Relaxed structures: BaTaRhO6

In BaTaRhO6, every Rh atom was replaced by Co or Ir. Each began in the structure of BaTaRhO6, and the atoms and the lattice relaxed within its symmetry.

BaTaRhO6 (P312), spin-polarized, relaxed in SCAN+rVV10 (VASP):
{"group": "P312", "cell": {"a": 5.265, "c": 5.683}, "sites": [["Ba", "1a", 0, 0, 0], ["O", "6l", 0.004, 0.388, 0.3064], ["Rh", "1d", "1/3", "2/3", 0.5], ["Ta", "1f", "2/3", "1/3", 0.5]]}

BaTaRhO6 (P312), spin-polarized, relaxed in LDA (SIESTA):
{"group": "P312", "cell": {"a": 5.216, "c": 5.594}, "sites": [["Ba", "1a", 0, 0, 0], ["O", "6l", 0.004, 0.385, 0.305], ["Rh", "1d", "1/3", "2/3", 0.5], ["Ta", "1f", "2/3", "1/3", 0.5]]}

BaTaIrO6 (P312), spin-polarized, relaxed in r2SCAN (VASP):
{"group": "P312", "cell": {"a": 5.321, "c": 5.733}, "sites": [["Ba", "1a", 0, 0, 0], ["Ir", "1d", "1/3", "2/3", 0.5], ["O", "6l", 0.0017, 0.3841, 0.3082], ["Ta", "1f", "2/3", "1/3", 0.5]]}

BaTaIrO6 (P312), spin-polarized, relaxed in SCAN+rVV10 (VASP):
{"group": "P312", "cell": {"a": 5.294, "c": 5.69}, "sites": [["Ba", "1a", 0, 0, 0], ["Ir", "1d", "1/3", "2/3", 0.5], ["O", "6l", 0.0019, 0.386, 0.3061], ["Ta", "1f", "2/3", "1/3", 0.5]]}

BaTaIrO6 (P312), spin-polarized, relaxed in LDA (SIESTA):
{"group": "P312", "cell": {"a": 5.248, "c": 5.574}, "sites": [["Ba", "1a", 0, 0, 0], ["Ir", "1d", "1/3", "2/3", 0.5], ["O", "6l", 0.0032, 0.3826, 0.3059], ["Ta", "1f", "2/3", "1/3", 0.5]]}

BaTaCoO6 (P312), held on the lattice of BaTaRhO6, spin-polarized, relaxed in PBEsol (VASP):
{"group": "P312", "cell": {"a": 5.26, "c": 5.689}, "sites": [["Ba", "1a", 0, 0, 0], ["Co", "1d", "1/3", "2/3", 0.5], ["O", "6l", 0.0173, 0.4025, 0.3128], ["Ta", "1f", "2/3", "1/3", 0.5]]}
